Relaxed structures: Be2GaTi3

One point defect at a time was put into Be2GaTi3: Ga-on-Be antisite; Be-on-Ti antisite (next to 6 Be, 2 Ga and 6 Ti). The perfect cell has 36 atoms. Its lattice was held, and the atoms relaxed.

A neutral Ga-on-Be antisite in Be2GaTi3 (P-3m1), 36-atom cell, relaxed in r2SCAN (VASP):
{"group": "P31m", "cell": {"a": 7.373, "c": 10.46}, "sites": [["Be", "1a", 0, 0, 0.2996], ["Be", "2b", "1/3", "2/3", 0.3509], ["Be", "2b", "1/3", "2/3", 0.8571], ["Be", "3c", 0, 0.6774, 0.1625], ["Be", "3c", 0, 0.6909, 0.6593], ["Ga", "1a", 0, 0, 0.7879], ["Ga", "3c", 0, 0.3446, 0.5049], ["Ga", "3c", 0, 0.3508, 0.0056], ["Ti", "1a", 0, 0, 0.0645], ["Ti", "1a", 0, 0, 0.5391], ["Ti", "2b", "1/3", "2/3", 0.111], ["Ti", "2b", "1/3", "2/3", 0.6043], ["Ti", "3c", 0, 0.3317, 0.2551], ["Ti", "3c", 0, 0.3542, 0.7539], ["Ti", "3c", 0, 0.669, 0.4041], ["Ti", "3c", 0, 0.6782, 0.9087]]}

A neutral Ga-on-Be antisite in Be2GaTi3 (P-3m1), 36-atom cell, relaxed in PBEsol (GPAW):
{"group": "P31m", "cell": {"a": 7.322, "c": 10.385}, "sites": [["Be", "1a", 0, 0, 0.2921], ["Be", "2b", "1/3", "2/3", 0.3596], ["Be", "2b", "1/3", "2/3", 0.8643], ["Be", "3c", 0, 0.6826, 0.1583], ["Be", "3c", 0, 0.6912, 0.6552], ["Ga", "1a", 0, 0, 0.7843], ["Ga", "3c", 0, 0.3489, 0.5057], ["Ga", "3c", 0, 0.353, 0.0064], ["Ti", "1a", 0, 0, 0.0571], ["Ti", "1a", 0, 0, 0.5338], ["Ti", "2b", "1/3", "2/3", 0.1189], ["Ti", "2b", "1/3", "2/3", 0.6135], ["Ti", "3c", 0, 0.3343, 0.2559], ["Ti", "3c", 0, 0.3536, 0.7549], ["Ti", "3c", 0, 0.6722, 0.3996], ["Ti", "3c", 0, 0.6778, 0.9041]]}

A neutral Be-on-Ti antisite (next to 6 Be, 2 Ga and 6 Ti) in Be2GaTi3 (P-3m1), 36-atom cell, relaxed in r2SCAN (VASP):
{"group": "P-31m", "cell": {"a": 7.373, "c": 10.46}, "sites": [["Be", "1b", 0, 0, 0.5], ["Be", "6k", 0, 0.2965, 0.422], ["Be", "6k", 0, 0.3484, 0.9162], ["Ga", "2e", 0, 0, 0.2787], ["Ga", "4h", "1/3", "2/3", 0.244], ["Ti", "1a", 0, 0, 0], ["Ti", "2c", "1/3", "2/3", 0], ["Ti", "2d", "1/3", "2/3", 0.5], ["Ti", "6k", 0, 0.3143, 0.1604], ["Ti", "6k", 0, 0.352, 0.6567]]}

A neutral Be-on-Ti antisite (next to 6 Be, 2 Ga and 6 Ti) in Be2GaTi3 (P-3m1), 36-atom cell, relaxed in PBEsol (GPAW):
{"group": "P-31m", "cell": {"a": 7.322, "c": 10.385}, "sites": [["Be", "1b", 0, 0, 0.5], ["Be", "6k", 0, 0.2996, 0.4204], ["Be", "6k", 0, 0.3477, 0.9147], ["Ga", "2e", 0, 0, 0.2757], ["Ga", "4h", "1/3", "2/3", 0.2446], ["Ti", "1a", 0, 0, 0], ["Ti", "2c", "1/3", "2/3", 0], ["Ti", "2d", "1/3", "2/3", 0.5], ["Ti", "6k", 0, 0.3152, 0.159], ["Ti", "6k", 0, 0.3509, 0.6554]]}
